Relaxed structures: Mg3Y3Au2Cu

One point defect at a time was put into Mg3Y3Au2Cu: Cu-on-Mg antisite; Mg-on-Y antisite; Au vacancy. The perfect cell has 27 atoms. Its lattice was held, and the atoms relaxed.

Mg3Y3Au2Cu (P31m), relaxed in r2SCAN:
{"group": "P31m", "cell": {"a": 7.598, "c": 3.997}, "sites": [["Au", "2b", "1/3", "2/3", 0.4999], ["Cu", "1a", 0, 0, 0.9998], ["Mg", "3c", 0, 0.7603, 0.5], ["Y", "3c", 0, 0.412, 0.0001]]}

Mg3Y3Au2Cu (P31m), relaxed in PBEsol:
{"group": "P31m", "cell": {"a": 7.53, "c": 3.959}, "sites": [["Au", "2b", "1/3", "2/3", 0.4999], ["Cu", "1a", 0, 0, 0.9997], ["Mg", "3c", 0, 0.7586, 0.5], ["Y", "3c", 0, 0.4111, 0.0002]]}

A neutral Cu-on-Mg antisite in Mg3Y3Au2Cu (P31m), 27-atom cell, relaxed in r2SCAN:
27
Lattice="-7.5984 0 -3.9967 3.7992 6.5804 -3.9967 3.7992 -6.5804 -3.9967" pbc="T T T"
Mg 0.918 -1.57 -10.005
Mg 0.918 1.57 -10.005
Mg -1.815 0 -9.936
Y -1.576 -2.721 -8.01
Cu 0.036 0 -7.999
Y 3.247 0 -8.049
Cu 7.508 0 -8.038
Y -1.576 2.721 -8.01
Mg -1.813 0 -6.06
Au -0.047 -4.339 -5.974
Au -3.797 -2.195 -6.013
Au 3.799 -2.2 -5.999
Mg 0.919 -1.562 -5.987
Mg 0.919 1.562 -5.987
Au -3.797 2.195 -6.013
Au 3.799 2.2 -5.999
Au -0.047 4.339 -5.974
Y 2.216 -3.956 -4.046
Y 3.114 0 -4.006
Y 2.216 3.956 -4.046
Y -1.582 -2.616 -3.93
Y -4.329 0 -3.927
Cu -0.104 0 -3.947
Y -1.582 2.616 -3.93
Mg 0.912 -1.551 -1.994
Cu -1.77 0 -1.995
Mg 0.912 1.551 -1.994

A neutral Cu-on-Mg antisite in Mg3Y3Au2Cu (P31m), 27-atom cell, relaxed in PBEsol:
27
Lattice="-7.5303 0 -3.9586 3.7651 6.5214 -3.9586 3.7651 -6.5214 -3.9586" pbc="T T T"
Mg 0.918 -1.567 -9.911
Mg 0.918 1.567 -9.911
Mg -1.811 0 -9.842
Y 3.214 0 -7.972
Cu 7.437 0 -7.964
Y -1.555 -2.692 -7.931
Cu 0.034 0 -7.922
Y -1.555 2.692 -7.931
Au -3.764 -2.176 -5.958
Mg -1.81 0 -6.001
Au -3.764 2.176 -5.958
Au -0.036 -4.31 -5.917
Au 3.766 -2.179 -5.939
Mg 0.917 -1.559 -5.927
Mg 0.917 1.559 -5.927
Au 3.766 2.179 -5.939
Au -0.036 4.31 -5.917
Y 2.201 -3.93 -4.009
Y 3.083 0 -3.967
Y 2.201 3.93 -4.009
Y -1.565 -2.586 -3.893
Y -4.293 0 -3.891
Cu -0.106 0 -3.906
Y -1.565 2.586 -3.893
Mg 0.91 -1.55 -1.977
Cu -1.802 0 -1.976
Mg 0.91 1.55 -1.977

A neutral Mg-on-Y antisite in Mg3Y3Au2Cu (P31m), 27-atom cell, relaxed in r2SCAN:
27
Lattice="-7.5984 0 -3.9967 3.7992 6.5804 -3.9967 3.7992 -6.5804 -3.9967" pbc="T T T"
Mg 0.934 -1.567 -10.052
Mg 0.934 1.567 -10.052
Mg -1.817 0 -10.009
Y -1.552 -2.694 -7.998
Cu -0.009 0 -8.003
Y 3.106 0 -7.986
Cu 7.527 0 -8.012
Y -1.552 2.694 -7.998
Au -0.013 -4.404 -6.02
Au -3.784 -2.179 -5.973
Au 3.804 -2.192 -5.995
Mg 0.898 -1.574 -5.992
Mg 0.898 1.574 -5.992
Au -3.784 2.179 -5.973
Au 3.804 2.192 -5.995
Au -0.013 4.404 -6.02
Mg -1.858 0 -5.911
Y 2.215 -3.854 -4.005
Y -1.552 -2.707 -3.985
Mg -4.495 0 -3.996
Cu 0.064 0 -3.967
Y 3.164 0 -3.998
Y -1.552 2.707 -3.985
Y 2.215 3.854 -4.005
Mg -1.886 0 -2.06
Mg 0.951 -1.555 -1.943
Mg 0.951 1.555 -1.943

A neutral Mg-on-Y antisite in Mg3Y3Au2Cu (P31m), 27-atom cell, relaxed in PBEsol:
27
Lattice="-7.5303 0 -3.9586 3.7651 6.5214 -3.9586 3.7651 -6.5214 -3.9586" pbc="T T T"
Mg 0.929 -1.566 -9.949
Mg -1.818 0 -9.908
Mg 0.929 1.566 -9.949
Y -1.536 -2.664 -7.92
Cu -0.009 0 -7.927
Y 3.077 0 -7.912
Cu 7.456 0 -7.932
Y -1.536 2.664 -7.92
Au -0.011 -4.364 -5.967
Au -0.011 4.364 -5.967
Au -3.753 -2.161 -5.913
Au 3.768 -2.172 -5.936
Mg 0.902 -1.573 -5.938
Mg -1.848 0 -5.864
Mg 0.902 1.573 -5.938
Au -3.753 2.161 -5.913
Au 3.768 2.172 -5.936
Y 2.197 -3.827 -3.965
Mg -4.461 0 -3.96
Y 3.125 0 -3.958
Y 2.197 3.827 -3.965
Y -1.529 -2.676 -3.949
Cu 0.06 0 -3.934
Y -1.529 2.676 -3.949
Mg -1.875 0 -2.038
Mg 0.946 -1.555 -1.928
Mg 0.946 1.555 -1.928

A neutral Au vacancy in Mg3Y3Au2Cu (P31m), 27-atom cell, relaxed in r2SCAN:
{"group": "R3", "cell": {"a": 13.161, "c": 11.99}, "sites": [["Au", "3a", 0, 0, 0.503], ["Au", "3a", 0, 0, 0.8303], ["Au", "9b", 0.0002, 0.3291, 0.1668], ["Cu", "9b", 0.0003, 0.6653, 0.6668], ["Mg", "9b", 0.1577, 0.7467, 0.8331], ["Mg", "9b", 0.1584, 0.7483, 0.1677], ["Mg", "9b", 0.1612, 0.748, 0.4991], ["Y", "9b", 0.058, 0.1962, 0.3376], ["Y", "9b", 0.0582, 0.1959, 0.9962], ["Y", "9b", 0.0601, 0.1984, 0.666]]}

A neutral Au vacancy in Mg3Y3Au2Cu (P31m), 27-atom cell, relaxed in PBEsol:
{"group": "R3", "cell": {"a": 13.043, "c": 11.876}, "sites": [["Au", "3a", 0, 0, 0.5038], ["Au", "3a", 0, 0, 0.8295], ["Au", "9b", 0.0003, 0.3292, 0.1668], ["Cu", "9b", 0.0004, 0.6649, 0.6668], ["Mg", "9b", 0.1596, 0.7487, 0.1682], ["Mg", "9b", 0.1599, 0.7465, 0.833], ["Mg", "9b", 0.162, 0.7484, 0.4987], ["Y", "9b", 0.0584, 0.1963, 0.338], ["Y", "9b", 0.0591, 0.1964, 0.9957], ["Y", "9b", 0.061, 0.1994, 0.6661]]}
